Relaxed structures: Re3Mn3In2C2

Biaxial strain was applied to Re3Mn3In2C2 in the (001) plane. Positive strain is tensile. The atoms and the rest of the lattice relaxed, so that the only stress is the imposed one.

Re3Mn3In2C2 (P-4m2), -1.5% biaxial strain in the (001) plane, spin-polarized, not the ground state, relaxed in PBEsol:
{"group": "P-4m2", "cell": {"a": 3.97, "c": 8.059}, "sites": [["C", "2f", 0.5, 0.5, 0.2589], ["In", "1a", 0, 0, 0], ["In", "1d", 0, 0, 0.5], ["Mn", "1c", 0.5, 0.5, 0.5], ["Mn", "2g", 0, 0.5, 0.7447], ["Re", "1b", 0.5, 0.5, 0], ["Re", "2g", 0, 0.5, 0.2481]]}

Re3Mn3In2C2 (P-4m2), -3% biaxial strain in the (001) plane, spin-polarized, not the ground state, relaxed in PBEsol:
{"group": "P-4m2", "cell": {"a": 3.91, "c": 8.141}, "sites": [["C", "2f", 0.5, 0.5, 0.2588], ["In", "1a", 0, 0, 0], ["In", "1d", 0, 0, 0.5], ["Mn", "1c", 0.5, 0.5, 0.5], ["Mn", "2g", 0, 0.5, 0.7442], ["Re", "1b", 0.5, 0.5, 0], ["Re", "2g", 0, 0.5, 0.247]]}

Re3Mn3In2C2 (P-4m2), -4.5% biaxial strain in the (001) plane, spin-polarized, not the ground state, relaxed in PBEsol:
{"group": "P-4m2", "cell": {"a": 3.85, "c": 8.244}, "sites": [["C", "2f", 0.5, 0.5, 0.2589], ["In", "1a", 0, 0, 0], ["In", "1d", 0, 0, 0.5], ["Mn", "1c", 0.5, 0.5, 0.5], ["Mn", "2g", 0, 0.5, 0.7423], ["Re", "1b", 0.5, 0.5, 0], ["Re", "2g", 0, 0.5, 0.244]]}

Re3Mn3In2C2 (P-4m2), -4.5% biaxial strain in the (001) plane, other dimensions held, spin-polarized, not the ground state, relaxed in PBEsol:
{"group": "P-4m2", "cell": {"a": 3.85, "c": 7.989}, "sites": [["C", "2f", 0.5, 0.5, 0.2606], ["In", "1a", 0, 0, 0], ["In", "1d", 0, 0, 0.5], ["Mn", "1c", 0.5, 0.5, 0.5], ["Mn", "2g", 0, 0.5, 0.742], ["Re", "1b", 0.5, 0.5, 0], ["Re", "2g", 0, 0.5, 0.2485]]}
